Computed properties of Ga3Al2N2As3 (Cm)

The starting structure is that of GaAs (F-43m), with 2/5 of the As replaced by N and 2/5 of the Ga replaced by Al in one ordered arrangement.

We optimised the atoms and lattice with plane-wave r2SCAN in VASP, keeping the symmetry. For comparison we relaxed it with PBEsol (VASP) and the machine-learned potential SevenNet-0.

Computing times, on virtual CPUs of a shared Intel Xeon server
Method | k-points | One run
r2SCAN (VASP) | 8×6×8 | 2.7 min on 6 CPUs
PBEsol (VASP) | 8×6×8 | 3.6 min on 2 CPUs
r2SCAN+rVV10 (VASP) | 8×6×8 | 3.8 min on 6 CPUs
TASK (VASP) | 8×6×8 | 13 min on 6 CPUs
HSE06 (VASP) | 8×6×8 | 95 min on 16 CPUs
SevenNet-0 | n/a | under 1 s on 1 CPU
One run is the wall time to compute the 10-atom cell from scratch, at fixed geometry with those k-points, plus any analysis of its bands, orbitals and charges, which differs between methods. HSE06 (VASP) takes its exact exchange from every second k-point along each axis.

data_Ga3Al2N2As3
_symmetry_space_group_name_H-M 'Cm'
_symmetry_Int_Tables_number 8
_cell_length_a 19.072
_cell_length_b 3.652
_cell_length_c 5.134
_cell_angle_alpha 90
_cell_angle_beta 105.41
_cell_angle_gamma 90
loop_
_atom_site_label
_atom_site_fract_x
_atom_site_fract_y
_atom_site_fract_z
N1 0.2932 0 0.5413
N2 0.1078 0 0.368
Al1 0.6009 0 0.5313
Al2 0.3781 0 0.4211
Ga1 0.0201 0 0.0511
Ga2 0.2007 0 0.2476
Ga3 0.8 0 0.7522
As1 0.9007 0 0.1517
As2 0.5005 0 0.7402
As3 0.6981 0 0.9455

Property | r2SCAN | PBEsol | SevenNet-0
Formation energy (eV/atom) | −0.490 | −0.381 | −0.300
Volume per atom (Å³) | 17.23 | 17.17 | 17.96
Bulk modulus (GPa) | n/a | n/a | 70

It has no band gap in r2SCAN. It has none in HSE06 either.

At 0 K, SevenNet-0 finds no imaginary vibration in a supercell of 80 atoms.